Computed properties of K2FCl (R-3m)

This crystal was modelled from Cs2FCl (R-3m; itself made from CsCl by substitution) by replacing Cs by K.

Structure relaxed by PBEsol in our DFT code. Also run on that structure: the hybrid HSE06@PBE (GPAW) and r2SCAN (VASP). Relaxed separately: the machine-learned potential PET-MAD-S 1.6.

data_K2FCl
_symmetry_space_group_name_H-M 'R-3m'
_symmetry_Int_Tables_number 166
_cell_length_a 4.05
_cell_length_b 4.05
_cell_length_c 20.265
_cell_angle_alpha 90
_cell_angle_beta 90
_cell_angle_gamma 120
loop_
_atom_site_label
_atom_site_fract_x
_atom_site_fract_y
_atom_site_fract_z
F1 0 0 0
Cl1 0 0 0.5
K1 0 0 0.2625

K has 3 Cl at 3.04 and 3 F at 2.74 Å.

At 0 K, PBEsol finds no imaginary vibration at the zone centre.

Property | Method and value
Band gap (eV) | PBEsol gives 4.96, HSE06@PBE gives 6.43, r2SCAN gives 5.72
Formation energy (eV/atom) | PBEsol gives −2.319, PET-MAD-S 1.6 gives −2.573
Volume per atom (Å³) | PBEsol gives 23.99, PET-MAD-S 1.6 gives 24.29
Mean static permittivity | PBEsol gives 6.2
Bulk modulus (GPa) | PBEsol gives 24, PET-MAD-S 1.6 gives 25
Harmonic-mean electron mass (m_e) | PBEsol gives 0.487
Mean electronic permittivity | PBEsol gives 2.27
Shear modulus (GPa) | PBEsol gives 12, PET-MAD-S 1.6 gives 14
Highest TO phonon at Γ (cm⁻¹) | PBEsol gives 196, PET-MAD-S 1.6 gives 193

In PBEsol the gap is direct; the valence edge is mainly Cl p.

Computing times, on virtual CPUs of a shared Intel Xeon (Granite Rapids) server
Method | k-points | One run
PBEsol (our DFT code) | 8×8×8 | 26 s on 1 CPU
r2SCAN (VASP) | 8×8×8 | not given
HSE06@PBE (GPAW) | 4×4×4 | not given
PET-MAD-S 1.6 | n/a | under 1 s on 1 CPU
One run is the wall time to compute the 4-atom cell from scratch, at fixed geometry with those k-points, plus any analysis of its bands, orbitals and charges, which differs between methods.